Relaxed structures: Mg2CdZnO4

One point defect at a time was put into Mg2CdZnO4: Mg vacancy (site 1 of 4); Cd vacancy (site 2 of 2); Mg-on-Cd antisite (site 2 of 2). The perfect cell has 32 atoms. Its lattice was held, and the atoms relaxed.

Mg2CdZnO4 (Pm), relaxed in r2SCAN:
{"group": "Pm", "cell": {"a": 5.794, "b": 3.326, "c": 10.688, "beta": 90.27}, "sites": [["Cd", "1a", 0.6682, 0, 0.5027], ["Cd", "1b", 0.1694, 0.5, 0.0004], ["Mg", "1a", 0.3328, 0, 0.2543], ["Mg", "1a", 0.6654, 0, 0.9991], ["Mg", "1b", 0.8325, 0.5, 0.7566], ["Mg", "1b", 0.833, 0.5, 0.2431], ["O", "1a", 0.312, 0, 0.4398], ["O", "1a", 0.3584, 0, 0.9262], ["O", "1a", 0.6612, 0, 0.1882], ["O", "1a", 0.6719, 0, 0.7061], ["O", "1b", 0.1603, 0.5, 0.6899], ["O", "1b", 0.1694, 0.5, 0.2041], ["O", "1b", 0.8123, 0.5, 0.9417], ["O", "1b", 0.8555, 0.5, 0.4257], ["Zn", "1a", 0.334, 0, 0.743], ["Zn", "1b", 0.1636, 0.5, 0.5004]]}

Mg2CdZnO4 (Pm), relaxed in PBEsol:
{"group": "Pm", "cell": {"a": 5.788, "b": 3.328, "c": 10.682, "beta": 90.26}, "sites": [["Cd", "1a", 0.6678, 0, 0.5028], ["Cd", "1b", 0.1686, 0.5, 0.0007], ["Mg", "1a", 0.3331, 0, 0.254], ["Mg", "1a", 0.6652, 0, 0.999], ["Mg", "1b", 0.8326, 0.5, 0.2433], ["Mg", "1b", 0.8334, 0.5, 0.7558], ["O", "1a", 0.3119, 0, 0.4401], ["O", "1a", 0.3563, 0, 0.9261], ["O", "1a", 0.6614, 0, 0.1883], ["O", "1a", 0.6714, 0, 0.7058], ["O", "1b", 0.1623, 0.5, 0.6896], ["O", "1b", 0.1693, 0.5, 0.2039], ["O", "1b", 0.8126, 0.5, 0.9414], ["O", "1b", 0.8555, 0.5, 0.4268], ["Zn", "1a", 0.3341, 0, 0.7428], ["Zn", "1b", 0.1645, 0.5, 0.5008]]}

A neutral Mg vacancy (site 1 of 4) in Mg2CdZnO4 (Pm), 32-atom cell, spin-polarized, relaxed in r2SCAN:
31
Lattice="0 -6.652 0 5.7941 -3.326 0.0138 0.0256 3.326 10.6881" pbc="T T T"
Cd 4.959 -8.315 0.092
O 2.195 -7.01 1.913
O 2.195 -2.968 1.913
O 4.737 -8.315 2.245
O 4.804 -4.989 2.196
Mg 0.918 -1.663 2.661
Mg 3.928 -6.631 2.821
Mg 3.928 -3.347 2.821
O 0.629 -4.989 4.511
O 0.774 -1.663 4.586
O 3.897 -6.622 4.778
O 3.897 -3.356 4.778
Cd 1.803 -3.399 5.321
Cd 1.803 0.073 5.321
Zn 4.803 -4.989 5.426
Zn 4.715 -1.663 5.401
O 4.908 -4.989 7.412
O 4.848 -1.663 7.398
O 1.922 -3.337 7.516
O 1.922 0.011 7.516
Zn 3.872 -3.347 7.949
Zn 3.872 0.021 7.949
Mg 0.965 1.663 8.048
Mg 1.021 -1.663 8.074
O 3.827 -3.381 9.905
O 3.827 0.055 9.905
O 1.099 1.663 10.001
O 1.223 -1.663 10.059
Mg 2.029 -3.378 10.625
Mg 2.029 0.052 10.625
Cd 4.841 -1.663 10.69

A neutral Mg vacancy (site 1 of 4) in Mg2CdZnO4 (Pm), 32-atom cell, spin-polarized, relaxed in PBEsol:
31
Lattice="0 -6.6567 0 5.7875 -3.3284 0.0131 0.0243 3.3284 10.6821" pbc="T T T"
Cd 4.82 -4.993 0.012
Cd 4.956 -8.321 0.111
O 2.164 -6.967 1.922
O 2.164 -3.018 1.922
O 4.727 -8.321 2.224
O 4.807 -4.993 2.192
Mg 0.933 -1.664 2.645
Mg 3.915 -6.64 2.788
Mg 3.915 -3.345 2.788
O 0.65 -4.993 4.588
O 0.779 -1.664 4.593
O 3.907 -6.632 4.767
O 3.907 -3.353 4.767
Cd 1.826 -3.386 5.316
Cd 1.826 0.058 5.316
Zn 4.796 -4.993 5.413
Zn 4.704 -1.664 5.404
O 4.883 -4.993 7.393
O 4.824 -1.664 7.39
O 1.924 -3.338 7.501
O 1.924 0.01 7.501
Zn 3.864 -3.351 7.955
Zn 3.864 0.023 7.955
Mg 0.959 1.664 8.035
Mg 1.008 -1.664 8.058
O 3.828 -3.38 9.902
O 3.828 0.052 9.902
O 1.204 -1.664 10.034
O 1.098 1.664 9.99
Mg 2.018 -3.371 10.636
Mg 2.018 0.042 10.636

A neutral Cd vacancy (site 2 of 2) in Mg2CdZnO4 (Pm), 32-atom cell, spin-polarized, relaxed in r2SCAN:
31
Lattice="0 -6.652 0 5.7941 -3.326 0.0138 0.0256 3.326 10.6881" pbc="T T T"
Cd 4.823 -8.315 0.031
Mg 1.946 -6.596 0.051
Mg 1.946 -3.382 0.051
O 1.951 -6.636 2.038
O 1.951 -3.342 2.038
O 4.807 -8.315 2.192
O 4.803 -4.989 2.238
Mg 0.95 -1.663 2.535
Mg 0.953 -4.989 2.633
Mg 3.861 -6.646 2.695
Mg 3.861 -3.332 2.695
O 0.82 -1.663 4.513
O 0.837 -4.989 4.577
O 3.981 -6.656 4.697
O 3.981 -3.322 4.697
Zn 4.836 -4.989 5.338
Zn 4.84 -1.663 5.343
Cd 1.919 -3.31 5.365
Cd 1.919 -0.016 5.365
O 4.867 -4.989 7.387
O 4.886 -1.663 7.371
O 1.925 -3.32 7.541
O 1.925 -0.006 7.541
Zn 3.886 -3.298 7.957
Zn 3.886 -0.028 7.957
Mg 0.986 -1.663 8.083
Mg 0.994 1.663 8.121
O 3.743 -3.346 9.9
O 3.743 0.02 9.9
O 1.104 -1.663 10.056
O 1.338 1.663 10.07

A neutral Cd vacancy (site 2 of 2) in Mg2CdZnO4 (Pm), 32-atom cell, spin-polarized, relaxed in PBEsol:
31
Lattice="0 -6.6567 0 5.7875 -3.3284 0.0131 0.0243 3.3284 10.6821" pbc="T T T"
Cd 4.804 -8.321 0.01
Mg 1.95 -6.609 0.037
Mg 1.95 -3.376 0.037
O 1.958 -6.64 2.037
O 1.958 -3.345 2.037
O 4.81 -8.321 2.178
O 4.812 -4.993 2.274
Mg 0.962 -1.664 2.525
Mg 0.961 -4.993 2.616
Mg 3.866 -6.651 2.679
Mg 3.866 -3.334 2.679
O 0.829 -1.664 4.529
O 0.835 -4.993 4.581
O 3.98 -6.663 4.698
O 3.98 -3.322 4.698
Zn 4.829 -4.993 5.335
Cd 1.925 -3.318 5.365
Zn 4.832 -1.664 5.351
Cd 1.925 -0.01 5.365
O 4.845 -4.993 7.364
O 4.855 -1.664 7.357
O 1.916 -3.325 7.528
O 1.916 -0.003 7.528
Zn 3.874 -3.304 7.977
Zn 3.874 -0.024 7.977
Mg 0.973 -1.664 8.074
Mg 0.973 1.664 8.128
O 3.753 -3.344 9.895
O 3.753 0.016 9.895
O 1.096 -1.664 10.049
O 1.297 1.664 10.072

A neutral Mg-on-Cd antisite (site 2 of 2) in Mg2CdZnO4 (Pm), 32-atom cell, relaxed in r2SCAN:
32
Lattice="0 -6.652 0 5.7941 -3.326 0.0138 0.0256 3.326 10.6881" pbc="T T T"
O 1.962 -6.652 2.01
O 4.818 -4.989 1.988
O 1.962 -3.326 2.01
O 4.822 -8.315 2.184
Mg 0.974 -4.989 2.602
Mg 0.951 -1.663 2.562
Mg 3.882 -6.632 2.673
Mg 3.882 -3.346 2.673
O 0.828 -1.663 4.539
O 0.86 -4.989 4.566
O 3.999 -6.639 4.676
O 3.999 -3.339 4.676
Zn 4.851 -1.663 5.33
Zn 4.847 -4.989 5.383
Cd 1.944 -3.315 5.382
Cd 1.944 -0.011 5.382
O 4.866 -4.989 7.425
O 4.874 -1.663 7.373
O 1.931 -3.333 7.581
O 1.931 0.007 7.581
Zn 3.884 -3.305 8.017
Zn 3.884 -0.021 8.017
Mg 0.989 -1.663 8.098
Mg 0.967 1.663 8.109
O 3.823 -3.2 10.004
O 3.823 -0.126 10.004
O 1.109 -1.663 10.065
O 0.978 1.663 10.115
Cd 4.827 -4.989 10.688
Mg 1.967 -3.325 10.677
Mg 4.846 -1.663 10.685
Mg 1.967 -0.001 10.677

A neutral Mg-on-Cd antisite (site 2 of 2) in Mg2CdZnO4 (Pm), 32-atom cell, relaxed in PBEsol:
32
Lattice="0 -6.6567 0 5.7875 -3.3284 0.0131 0.0243 3.3284 10.6821" pbc="T T T"
O 1.959 -6.657 2.009
O 4.813 -4.993 1.988
O 1.959 -3.328 2.009
O 4.817 -8.321 2.18
Mg 0.975 -4.993 2.603
Mg 0.952 -1.664 2.566
Mg 3.876 -6.637 2.671
Mg 3.876 -3.348 2.671
O 0.827 -1.664 4.55
O 0.858 -4.993 4.575
O 3.995 -6.645 4.679
O 3.995 -3.34 4.679
Zn 4.841 -1.664 5.336
Zn 4.836 -4.993 5.384
Cd 1.944 -3.317 5.379
Cd 1.944 -0.011 5.379
O 4.849 -4.993 7.415
O 4.859 -1.664 7.369
O 1.931 -3.334 7.57
O 1.931 0.006 7.57
Zn 3.878 -3.309 8.01
Zn 3.878 -0.019 8.01
Mg 0.982 -1.664 8.084
Mg 0.965 1.664 8.094
O 3.823 -3.209 9.994
O 3.823 -0.12 9.994
O 1.104 -1.664 10.056
O 0.978 1.664 10.103
Cd 4.823 -4.993 10.684
Mg 1.963 -3.331 10.669
Mg 4.843 -1.664 10.675
Mg 1.963 0.002 10.669
